Relaxed structures: Pb2TiSnO6

Biaxial strain was applied to Pb2TiSnO6 in the (010) plane. Positive strain is tensile. Indices refer to the conventional cell of the ordered crystal (Pmm2). On the tetragonal axes of the simpler crystal in which Ti and Sn aren't told apart, (010) is of the type {100}. The atoms and the rest of the lattice relaxed, so that the only stress is the imposed one.

Pb2TiSnO6 (Pmm2), +0.5% biaxial strain in the (010) plane, relaxed in PBE (VASP):
{"group": "Pmm2", "cell": {"a": 4.054, "b": 7.974, "c": 4.299}, "sites": [["O", "1a", 0, 0, 0.5126], ["O", "1b", 0, 0.5, 0.5053], ["O", "1c", 0.5, 0, 0.9663], ["O", "1d", 0.5, 0.5, 0.0096], ["O", "2h", 0.5, 0.2586, 0.5092], ["Pb", "2g", 0, 0.2556, 0.875], ["Sn", "1c", 0.5, 0, 0.439], ["Ti", "1d", 0.5, 0.5, 0.4186]]}

Pb2TiSnO6 (Pmm2), +1% biaxial strain in the (010) plane, relaxed in PBE (VASP):
{"group": "Pmm2", "cell": {"a": 4.074, "b": 7.946, "c": 4.32}, "sites": [["O", "1a", 0, 0, 0.5124], ["O", "1b", 0, 0.5, 0.5051], ["O", "1c", 0.5, 0, 0.9672], ["O", "1d", 0.5, 0.5, 0.0116], ["O", "2h", 0.5, 0.2585, 0.511], ["Pb", "2g", 0, 0.2553, 0.8729], ["Sn", "1c", 0.5, 0, 0.4376], ["Ti", "1d", 0.5, 0.5, 0.4178]]}

Pb2TiSnO6 (Pmm2), +1.5% biaxial strain in the (010) plane, relaxed in PBE (VASP):
{"group": "Pmm2", "cell": {"a": 4.095, "b": 7.919, "c": 4.342}, "sites": [["O", "1a", 0, 0, 0.5122], ["O", "1b", 0, 0.5, 0.505], ["O", "1c", 0.5, 0, 0.9681], ["O", "1d", 0.5, 0.5, 0.0137], ["O", "2h", 0.5, 0.2584, 0.5129], ["Pb", "2g", 0, 0.2551, 0.8709], ["Sn", "1c", 0.5, 0, 0.4361], ["Ti", "1d", 0.5, 0.5, 0.417]]}

Pb2TiSnO6 (Pmm2), +1.5% biaxial strain in the (010) plane, other dimensions held, relaxed in PBE (VASP):
{"group": "Pmm2", "cell": {"a": 4.095, "b": 8.003, "c": 4.342}, "sites": [["O", "1a", 0, 0, 0.5134], ["O", "1b", 0, 0.5, 0.5072], ["O", "1c", 0.5, 0, 0.9682], ["O", "1d", 0.5, 0.5, 0.0155], ["O", "2h", 0.5, 0.2584, 0.5115], ["Pb", "2g", 0, 0.255, 0.8684], ["Sn", "1c", 0.5, 0, 0.437], ["Ti", "1d", 0.5, 0.5, 0.4183]]}
